Relaxed structures: V2AlC

One point defect at a time was put into V2AlC: C-on-Al antisite; V vacancy. The perfect cell has 32 atoms. Its lattice was held, and the atoms relaxed.

A neutral C-on-Al antisite in V2AlC (P63/mmc), 32-atom cell, relaxed in r2SCAN (VASP):
{"group": "P-6m2", "cell": {"a": 5.772, "c": 13.119}, "sites": [["Al", "1f", "2/3", "1/3", 0.5], ["Al", "3j", 0.5039, 0.0079, 0], ["Al", "3k", 0.1671, 0.3341, 0.5], ["C", "1a", 0, 0, 0], ["C", "2h", "1/3", "2/3", 0.2412], ["C", "6n", 0.3316, 0.1658, 0.2455], ["V", "2g", 0, 0, 0.3323], ["V", "2i", "2/3", "1/3", 0.1616], ["V", "6n", 0.0031, 0.5016, 0.3306], ["V", "6n", 0.1621, 0.3242, 0.1553]]}

A neutral C-on-Al antisite in V2AlC (P63/mmc), 32-atom cell, relaxed in PBEsol (Quantum ESPRESSO):
{"group": "P-6m2", "cell": {"a": 5.758, "c": 13.021}, "sites": [["Al", "1f", "2/3", "1/3", 0.5], ["Al", "3j", 0.5043, 0.0086, 0], ["Al", "3k", 0.1671, 0.3343, 0.5], ["C", "1a", 0, 0, 0], ["C", "2h", "1/3", "2/3", 0.2405], ["C", "6n", 0.3314, 0.1657, 0.2452], ["V", "2g", 0, 0, 0.3314], ["V", "2i", "2/3", "1/3", 0.1622], ["V", "6n", 0.0033, 0.5017, 0.3297], ["V", "6n", 0.1618, 0.3236, 0.1555]]}

A neutral V vacancy in V2AlC (P63/mmc), 32-atom cell, relaxed in r2SCAN (VASP):
{"group": "P3m1", "cell": {"a": 5.772, "c": 13.119}, "sites": [["Al", "1a", 0, 0, 0.2508], ["Al", "1c", "2/3", "1/3", 0.7478], ["Al", "3d", 0.0026, 0.5013, 0.2507], ["Al", "3d", 0.1634, 0.3268, 0.7478], ["C", "1b", "1/3", "2/3", 0.0005], ["C", "1b", "1/3", "2/3", 0.5024], ["C", "3d", 0.3333, 0.1667, 0.9996], ["C", "3d", 0.3367, 0.1684, 0.5014], ["V", "1a", 0, 0, 0.9128], ["V", "1c", "2/3", "1/3", 0.0868], ["V", "1c", "2/3", "1/3", 0.4105], ["V", "3d", 0.0008, 0.5004, 0.9141], ["V", "3d", 0.1641, 0.3281, 0.4178], ["V", "3d", 0.1662, 0.3325, 0.0862], ["V", "3d", 0.5026, 0.0052, 0.5834]]}

A neutral V vacancy in V2AlC (P63/mmc), 32-atom cell, relaxed in PBEsol (Quantum ESPRESSO):
{"group": "P3m1", "cell": {"a": 5.758, "c": 13.021}, "sites": [["Al", "1a", 0, 0, 0.2505], ["Al", "1c", "2/3", "1/3", 0.7479], ["Al", "3d", 0.0018, 0.5009, 0.2507], ["Al", "3d", 0.1632, 0.3265, 0.7473], ["C", "1b", "1/3", "2/3", 0.0004], ["C", "1b", "1/3", "2/3", 0.5019], ["C", "3d", 0.3332, 0.1666, 0.9995], ["C", "3d", 0.3336, 0.1668, 0.5027], ["V", "1a", 0, 0, 0.914], ["V", "1c", "2/3", "1/3", 0.0855], ["V", "1c", "2/3", "1/3", 0.4114], ["V", "3d", 0.0008, 0.5004, 0.915], ["V", "3d", 0.1642, 0.3284, 0.4179], ["V", "3d", 0.1663, 0.3326, 0.0851], ["V", "3d", 0.5025, 0.0051, 0.5828]]}
